Pt3Pd7 (C2/m)

The starting structure is a calculated one from the Alexandria database (agm003291125).

Method
Our DFT code relaxed the cell in r2SCAN, with our DFT code's soft PAW datasets, plane waves to 500 eV, Gaussian smearing of 0.1 eV. That geometry also served for the hybrid HSE06 (our DFT code) and r2SCAN+SOC (our DFT code). A copy was also relaxed with PBEsol (our DFT code).

Computing times, on virtual CPUs of a shared AMD EPYC server
Method | k-points | One run
r2SCAN (our DFT code) | 8×8×6 | 2.5 min on 1 CPU
r2SCAN (VASP) | 8×8×6 | not given
PBEsol (our DFT code) | 8×8×6 | 90 s on 1 CPU
MS-PBEl (VASP) | 8×8×6 | not given
r2SCAN+SOC (our DFT code) | 8×8×6 | 2 min on 4 CPUs
HSE06 (our DFT code) | 8×8×6 | 92 s on 12 CPUs
HSEsol (our DFT code) | 8×8×6 | 94 s on 12 CPUs
One run is the wall time to compute the 10-atom cell from scratch, at fixed geometry with those k-points, plus any analysis of its bands, orbitals and charges, which differs between methods.

HSE06 tends to make a metal's bands too wide and its moments too large, so a GGA is often nearer to measurement. The density of states is a broadened average over interpolated bands, and can be 20% or more from the value at the Fermi level itself. The k-mesh alone can make changes of about 3% in the density of states, so its trend here is hardly resolved.

Structure
{"space_group": "C2/m (No. 12)", "abc_angstrom": [14.101, 3.921, 5.53], "angles": [90, 101.37, 90], "sites": [["Pd", "2a", 0, 0, 0], ["Pd", "4i", 0.1996, 0, 0.5989], ["Pd", "4i", 0.6009, 0, 0.298], ["Pd", "4i", 0.4005, 0, 0.2029], ["Pt", "2c", 0, 0, 0.5], ["Pt", "4i", 0.1998, 0, 0.0972]]}

Properties
Formation energy (eV/atom): r2SCAN gives −0.027, PBEsol gives −0.023
Volume per atom (Å³): r2SCAN gives 14.99, PBEsol gives 14.65
Bulk modulus (GPa): PBEsol gives 231
Density of states at E_F (states/eV per atom): r2SCAN gives 1.80, HSE06 gives 1.27, PBEsol gives 1.88, r2SCAN+SOC gives 1.63
Shear modulus (GPa): PBEsol gives 60
Debye temperature from elasticity (K): PBEsol gives 274
Highest phonon at Γ (cm⁻¹): PBEsol gives 224

It has no band gap in r2SCAN, and the states at the Fermi level are mainly Pd d and Pt d. It has none in HSE06 or HSEsol either.

Stability
At 0 K, PBEsol finds no imaginary vibration at the zone centre.